Relaxed structures: HgZn3S4

In strained HgZn3S4, one S atom in 16 (next to 4 Zn) was replaced by P or Bi. All runs used one cell of 32 atoms, in which the atoms and the lattice normal to the strained plane relaxed.

HgZn3S4 (P-4m2), under +1.2% of biaxial strain in the (001) plane (on the ordered crystal's own axes), relaxed in PBEsol:
{"group": "P-4m2", "cell": {"a": 3.903, "c": 10.909}, "sites": [["Hg", "1b", 0.5, 0.5, 0], ["S", "2g", 0, 0.5, 0.3819], ["S", "2g", 0, 0.5, 0.8529], ["Zn", "1c", 0.5, 0.5, 0.5], ["Zn", "2e", 0, 0, 0.2637]]}

P substituting for S (next to 4 Zn) in HgZn3S4 (P-4m2), under +1.2% of biaxial strain in the (001) plane (on the ordered crystal's own axes), 1 in 16, relaxed in PBEsol:
32
Lattice="0 -7.8059 0 7.8059 0 0 -3.903 -3.903 10.9519" pbc="T T T"
Hg 5.854 -5.875 0.038
Hg 5.854 -1.931 0.038
S 1.951 -7.806 1.596
S 1.951 -3.903 1.561
S 5.854 -3.903 1.613
S 5.854 -7.806 1.656
Zn 0.02 -7.806 2.908
Zn 3.883 -7.806 2.908
Zn 0.02 -3.903 2.868
Zn 3.882 -3.903 2.868
S 0.013 -5.838 4.169
S 3.89 -5.838 4.169
S 0.013 -1.968 4.169
S 3.89 -1.968 4.169
Zn 1.951 -9.753 5.479
Zn -1.951 -9.715 5.478
Zn -1.951 -5.897 5.478
Zn 1.951 -5.859 5.479
P -1.951 -7.806 6.773
S 1.951 -7.806 6.79
S -1.951 -3.903 6.751
S 1.951 -3.903 6.77
Zn -0.01 -3.903 8.049
Zn 3.913 -3.903 8.049
Zn -0.037 -7.806 8.074
Zn 3.94 -7.806 8.074
S 0.029 -9.768 9.355
S 3.874 -9.768 9.355
S 0.029 -5.844 9.355
S 3.874 -5.844 9.355
Hg -1.951 -9.77 10.917
Hg -1.951 -5.841 10.917

Bi substituting for S (next to 4 Zn) in HgZn3S4 (P-4m2), under +1.2% of biaxial strain in the (001) plane (on the ordered crystal's own axes), 1 in 16, spin-polarized, relaxed in PBEsol:
32
Lattice="0 -7.8059 0 7.8059 0 0 -3.903 -3.903 11.1899" pbc="T T T"
Hg 5.854 -5.934 0.134
Hg 5.854 -1.872 0.134
S 1.951 -3.903 1.498
S 1.951 -7.806 1.62
S 5.854 -3.903 1.646
S 5.854 -7.806 1.798
Zn 0.064 -3.903 2.842
Zn 3.839 -3.903 2.842
Zn 0.053 -7.806 2.98
Zn 3.85 -7.806 2.98
S 0.06 -5.802 4.203
S 3.843 -5.802 4.203
S 0.06 -2.004 4.203
S 3.843 -2.004 4.203
Zn 5.854 -5.698 5.397
Zn 5.854 -2.108 5.397
Zn 1.951 -5.831 5.593
Zn 1.951 -1.975 5.593
Bi -1.951 -7.806 6.935
S 1.951 -7.806 6.915
S -1.951 -3.903 6.913
S 1.951 -3.903 6.918
Zn 0.011 -3.903 8.229
Zn 3.892 -3.903 8.229
Zn 0.184 -7.806 8.46
Zn 3.719 -7.806 8.46
S 0.077 -9.814 9.616
S 3.826 -9.814 9.616
S 0.077 -5.798 9.616
S 3.826 -5.798 9.616
Hg -1.951 -9.793 11.125
Hg -1.951 -5.818 11.125
